Trigonal CsCaI3 from first principles

The starting structure is a calculated one from the Alexandria database (agm003054676).

We optimised the atoms and lattice with plane-wave HSE06 in our DFT code, keeping the symmetry. For comparison we relaxed it with r2SCAN (our DFT code), the machine-learned potential PET-OMat-S and PBEsol (our DFT code).

Computing times, on virtual CPUs of a shared AMD EPYC server
Method | k-points | One run
HSE06 (our DFT code) | 4×4×4 | 74 s on 6 CPUs
HSE06 (VASP) | 2×2×2 | not given
PBEsol (our DFT code) | 4×4×4 | 48 s on 1 CPU
r2SCAN (our DFT code) | 4×4×4 | 81 s on 2 CPUs
HISS (our DFT code) | 2×2×2 | 84 s on 1 CPU
PET-OMat-S | n/a | under 1 s on 1 CPU
One run is the wall time to compute the 10-atom cell from scratch, at fixed geometry with those k-points, plus any analysis of its bands, orbitals and charges, which differs between methods. Semilocal runs correct the energies, forces and stresses of HSE06 (VASP) for a coarse k-mesh, and a single run's time leaves them out.

Spin-orbit coupling is left out of the properties listed below, though the crystal holds I. The formation energy's elemental references include the I2 molecule.

Property | HSE06 | r2SCAN | PET-OMat-S | PBEsol
Band gap (eV) | 4.89 | 4.36 | n/a | 3.76
Formation energy (eV/atom) | −1.846 | −1.992 | −1.734 | −1.797
Volume per atom (Å³) | 47.01 | 46.53 | 47.66 | 44.26
Harmonic-mean electron mass (m_e) | n/a | 0.704 | n/a | 0.553
Highest TO phonon at Γ (cm⁻¹) | n/a | n/a | 173 | 187

In HSE06 the gap is nearly direct; the valence edge is mainly I p.

At 0 K, PBEsol finds a vibration that is very soft or unstable.

The crystal is trigonal (R-3c). Its primitive cell in extended XYZ format, in Å:
10
Lattice="4.3959 2.538 7.0221 -4.3959 2.538 7.0221 0 -5.076 7.0221" pbc="T T T"
Ca 0 0 0
Ca 0 0 10.533
I -0.48 2.538 12.289
I 0.48 -2.538 8.778
I -1.958 -1.685 12.289
I 1.958 1.685 8.778
I 2.438 -0.853 12.289
I -2.438 0.853 8.778
Cs 0 0 5.267
Cs 0 0 15.8

Ca has 6 I at 3.12 Å.